Relaxed structures: SnSi3O8

In SnSi3O8, every Sn atom was replaced by Ti, Ge, Hf or W. Each began in the structure of SnSi3O8, and the atoms and the lattice relaxed within its symmetry.

TiSi3O8 (Pmm2), relaxed in PBE:
{"group": "Pmm2", "cell": {"a": 6.134, "b": 6.142, "c": 5.545}, "sites": [["O", "2e", 0.3001, 0, 0.5115], ["O", "2e", 0.3112, 0, 0.0515], ["O", "2f", 0.1895, 0.5, 0.0265], ["O", "2f", 0.1943, 0.5, 0.5283], ["O", "2g", 0, 0.1979, 0.7573], ["O", "2g", 0, 0.2035, 0.2911], ["O", "2h", 0.5, 0.3105, 0.2795], ["O", "2h", 0.5, 0.3171, 0.7799], ["Si", "1a", 0, 0, 0.5198], ["Si", "1b", 0, 0.5, 0.2812], ["Si", "1b", 0, 0.5, 0.7723], ["Si", "1c", 0.5, 0, 0.2823], ["Si", "1d", 0.5, 0.5, 0.0305], ["Si", "1d", 0.5, 0.5, 0.5277], ["Ti", "1a", 0, 0, 0.027], ["Ti", "1c", 0.5, 0, 0.7779]]}

Si3GeO8 (Pmm2), relaxed in PBE:
{"group": "Pmm2", "cell": {"a": 6.079, "b": 6.082, "c": 5.492}, "sites": [["Ge", "1a", 0, 0, 0.9704], ["Ge", "1b", 0, 0.5, 0.224], ["O", "2e", 0.1961, 0, 0.2342], ["O", "2e", 0.1993, 0, 0.7106], ["O", "2f", 0.3093, 0.5, 0.7217], ["O", "2f", 0.3145, 0.5, 0.2218], ["O", "2g", 0, 0.3031, 0.4844], ["O", "2g", 0, 0.3095, 0.9596], ["O", "2h", 0.5, 0.1905, 0.9722], ["O", "2h", 0.5, 0.1933, 0.4718], ["Si", "1a", 0, 0, 0.475], ["Si", "1b", 0, 0.5, 0.7202], ["Si", "1c", 0.5, 0, 0.2246], ["Si", "1c", 0.5, 0, 0.7197], ["Si", "1d", 0.5, 0.5, 0.4736], ["Si", "1d", 0.5, 0.5, 0.97]]}

HfSi3O8 (Pmm2), relaxed in PBE:
{"group": "Pmm2", "cell": {"a": 6.244, "b": 6.251, "c": 5.712}, "sites": [["Hf", "1a", 0, 0, 0.0254], ["Hf", "1c", 0.5, 0, 0.7761], ["O", "2e", 0.2962, 0, 0.501], ["O", "2e", 0.3152, 0, 0.0673], ["O", "2f", 0.1873, 0.5, 0.0254], ["O", "2f", 0.1952, 0.5, 0.5295], ["O", "2g", 0, 0.2002, 0.7434], ["O", "2g", 0, 0.2105, 0.2989], ["O", "2h", 0.5, 0.3136, 0.2816], ["O", "2h", 0.5, 0.3241, 0.7821], ["Si", "1a", 0, 0, 0.5133], ["Si", "1b", 0, 0.5, 0.285], ["Si", "1b", 0, 0.5, 0.766], ["Si", "1c", 0.5, 0, 0.2849], ["Si", "1d", 0.5, 0.5, 0.0332], ["Si", "1d", 0.5, 0.5, 0.5276]]}

Si3GeO8 (Pmm2), held on the lattice of SnSi3O8, relaxed in PBE:
{"group": "Pmm2", "cell": {"a": 6.216, "b": 6.227, "c": 5.683}, "sites": [["Ge", "1a", 0, 0, 0.9701], ["Ge", "1b", 0, 0.5, 0.2239], ["O", "2e", 0.1934, 0, 0.2345], ["O", "2e", 0.1966, 0, 0.7102], ["O", "2f", 0.3121, 0.5, 0.7218], ["O", "2f", 0.3167, 0.5, 0.2219], ["O", "2g", 0, 0.3061, 0.4847], ["O", "2g", 0, 0.3118, 0.9593], ["O", "2h", 0.5, 0.1878, 0.9722], ["O", "2h", 0.5, 0.1905, 0.4718], ["Si", "1a", 0, 0, 0.4752], ["Si", "1b", 0, 0.5, 0.7203], ["Si", "1c", 0.5, 0, 0.225], ["Si", "1c", 0.5, 0, 0.7193], ["Si", "1d", 0.5, 0.5, 0.4738], ["Si", "1d", 0.5, 0.5, 0.9699]]}
